Computed properties of GeSc2Se2Te2 (R3m)

GeSc2Se2Te2 was derived from GeSb2Se2Te2 (R3m; itself made from GeSb2Te4 by substitution) by replacing Sb by Sc.

Method
The geometry is from PBEsol (VASP, 500 eV cutoff) under symmetry constraints. Single-point runs followed with r2SCAN+rVV10 (VASP). Values from the machine-learned potential PET-MAD-S 1.6 follow a separate relaxation.

Computing times, on virtual CPUs of a shared server
Method | k-points | One run
PBEsol (VASP) | 10×10×10 | 3.3 min on 4 CPUs
r2SCAN+rVV10 (VASP) | 10×10×10 | 6.2 min on 8 CPUs
PET-MAD-S 1.6 | n/a | under 1 s on 1 CPU
One run is the wall time to compute the 7-atom cell from scratch, at fixed geometry with those k-points, plus any analysis of its bands, orbitals and charges, which differs between methods.

The cell's proportions changed by 35% as it relaxed. A machine-learned potential finds that this structure, once disturbed, distorts and gains at least 122 meV per atom. The density of states is a broadened average over interpolated bands, and can be 20% or more from the value at the Fermi level itself.

Structure
The crystal is trigonal (R3m). Its primitive cell in JSON:
{"lattice_angstrom": [[1.8732, 3.2444, 0.0], [-1.8732, 3.2444, 0.0], [0.0, -2.1629, 15.5363]], "species": ["Ge", "Se", "Se", "Sc", "Sc", "Te", "Te"], "fractional": [[0.995, 0.995, 0.985], [0.5658, 0.5658, 0.6975], [0.2974, 0.2974, 0.8921], [0.1376, 0.1376, 0.4127], [0.87, 0.87, 0.6099], [0.4336, 0.4336, 0.3008], [0.7006, 0.7006, 0.1019]]}

Properties
Property | Method and value
Formation energy (eV/atom) | PBEsol gives −0.445, PET-MAD-S 1.6 gives −0.536
Volume per atom (Å³) | PBEsol gives 26.98, PET-MAD-S 1.6 gives 29.19
Bulk modulus (GPa) | PET-MAD-S 1.6 gives 21
Density of states at E_F (states/eV per atom) | PBEsol gives 0.76, r2SCAN+rVV10 gives 0.61

It has no band gap in PBEsol, and the states at the Fermi level are mainly Sc d and Te p.

Stability
At 0 K, PET-MAD-S 1.6 finds it unstable, with imaginary vibration in a supercell of 28 atoms (down to 30i cm⁻¹).